Relaxed structures: MnSn2

Films of MnSn2 with (101) faces were cut to different thicknesses. Each has the bulk's composition, and bare surfaces. The in-plane lattice was held at the bulk's, and all atoms relaxed.

The (101) surface of MnSn2 (I4/mcm), 4.1 Å film, spin-polarized, relaxed in PBEsol (GPAW):
6
Lattice="5.3065 -0.0013 0 -1.3306 5.1369 0 0 0 15.7632" pbc="T T F"
Sn 0.274 2.119 6.497
Mn -0.608 4.647 6.89
Sn 3.302 0.063 7.101
Sn 3.333 3.014 8.662
Mn 0.606 3.568 8.873
Sn 1.054 0.959 9.267

The (101) surface of MnSn2 (I4/mcm), 6.2 Å film, spin-polarized, relaxed in PBEsol (GPAW):
9
Lattice="5.3065 -0.0013 0 -1.3306 5.1369 0 0 0 17.8221" pbc="T T F"
Sn 0.407 2.236 6.531
Mn -0.595 4.724 6.946
Sn 3.316 0.139 7.032
Sn 3.306 2.957 8.466
Mn 0.702 3.642 8.911
Sn 0.717 0.855 9.356
Sn 3.292 0.157 10.79
Mn 2.074 2.657 10.876
Sn -0.586 3.005 11.291

The (101) surface of MnSn2 (I4/mcm), 8.2 Å film, spin-polarized, relaxed in PBEsol (GPAW):
12
Lattice="5.3065 -0.0013 0 -1.3306 5.1369 0 0 0 19.881" pbc="T T F"
Sn 0.316 2.175 6.528
Sn 3.221 0.029 6.977
Mn -0.682 4.637 6.966
Sn 3.233 2.882 8.482
Mn 0.604 3.607 8.971
Sn 0.642 0.863 9.319
Sn 3.346 0.157 10.562
Mn 2.053 2.549 10.91
Sn -0.576 3.275 11.399
Sn 0.766 0.991 12.904
Mn 3.339 1.519 12.915
Sn 2.341 3.981 13.353

The (101) surface of MnSn2 (I4/mcm), 10.3 Å film, spin-polarized, relaxed in PBEsol (GPAW):
15
Lattice="5.3065 -0.0013 0 -1.3306 5.1369 0 0 0 21.9399" pbc="T T F"
Sn 0.368 2.24 6.486
Mn -0.639 4.691 6.935
Sn 3.27 0.084 6.955
Sn 3.274 2.93 8.478
Mn 0.656 3.655 8.972
Sn 0.689 0.928 9.261
Sn 3.38 0.208 10.591
Mn 2.032 2.614 10.97
Sn -0.635 3.316 11.349
Sn 0.736 0.891 12.679
Mn 3.385 1.543 12.968
Sn 2.028 3.895 13.462
Mn 4.713 0.548 15.005
Sn -0.727 3.178 14.985
Sn 2.087 0.909 15.454
